Crystal record: NbRuPt2 (P4/mmm)

This crystal was built from NbRuIr2 (P4/mmm) by replacing Ir by Pt.

Structure relaxed by r2SCAN in our DFT code. Relaxed separately: the hybrid HSE06 (our DFT code).

Computing times, on virtual CPUs of a shared AMD EPYC server
Method | k-points | One run
r2SCAN (our DFT code) | 10×10×10 | 36 s on 1 CPU
TM (VASP) | 10×10×10 | not given
SCAN (VASP) | 10×10×10 | not given
HISS+SOC (our DFT code) | 8×8×8 | 1.7 min on 12 CPUs
HSE06 (our DFT code) | 8×8×8 | 27 s on 4 CPUs
One run is the wall time to compute the 4-atom cell from scratch, at fixed geometry with those k-points, plus any analysis of its bands, orbitals and charges, which differs between methods.

The plasma energy is the unscreened one, from the bands' slopes on the Fermi surface, which was sampled on a fine grid of its own, and not on the k-mesh. It is not the plasmon's energy, which is shifted by transitions between bands. Among metals that have been measured, Drude fits to optical data mostly come within 10% of such values for simple and noble metals. They are up to about 40% lower for transition metals and their compounds, and lower still for strongly correlated ones. The mean over directions is a root mean square. Spin-orbit coupling can matter with Pt: in tests on metals with 5d elements, it lowered the plasma energy by 5% typically and 17% at most. The resistivity is only the part that phonons cause in a perfect, ordered crystal, by the Boltzmann equation with harmonic phonons and no thermal expansion. In tests, half of 74 compounds measured 1.1 to 2 times r2SCAN's value, or 1.2 to 2.1 times PBEsol's, in part from their defects. A quarter measured more, carbides often several times as much, and a few about a third less than was computed. Spin-orbit coupling is left out, and can matter with Pt: in tests with Ta, W, Re, Ir and Pt, leaving it out put the resistivity 4 to 36% low. The mean over directions is the inverse of the mean conductivity, and is near a polycrystal's value. HSE06 tends to make a metal's bands too wide and its moments too large, so a GGA is often nearer to measurement.

Property | r2SCAN | HSE06
Formation energy (eV/atom) | −0.584 | −0.668
Volume per atom (Å³) | 15.14 | 14.92
Resistivity from phonons at 300 K (mean over directions), in μΩ cm | 18.6 | n/a
Drude plasma energy (mean over directions), in eV | 4.90 | n/a

It has no band gap in r2SCAN, and the states at the Fermi level are mainly Pt d and Ru d. It has none in HISS+SOC or HSE06 either.

At 0 K, r2SCAN finds no imaginary vibration in a supercell of 108 atoms.

The crystal is tetragonal (P4/mmm). Its primitive cell in extended XYZ format, in Å:
4
Lattice="3.8635 0 0 0 3.8635 0 0 0 4.0571" pbc="T T T"
Nb 0 0 0
Ru 1.932 1.932 0
Pt 0 1.932 2.029
Pt 1.932 0 2.029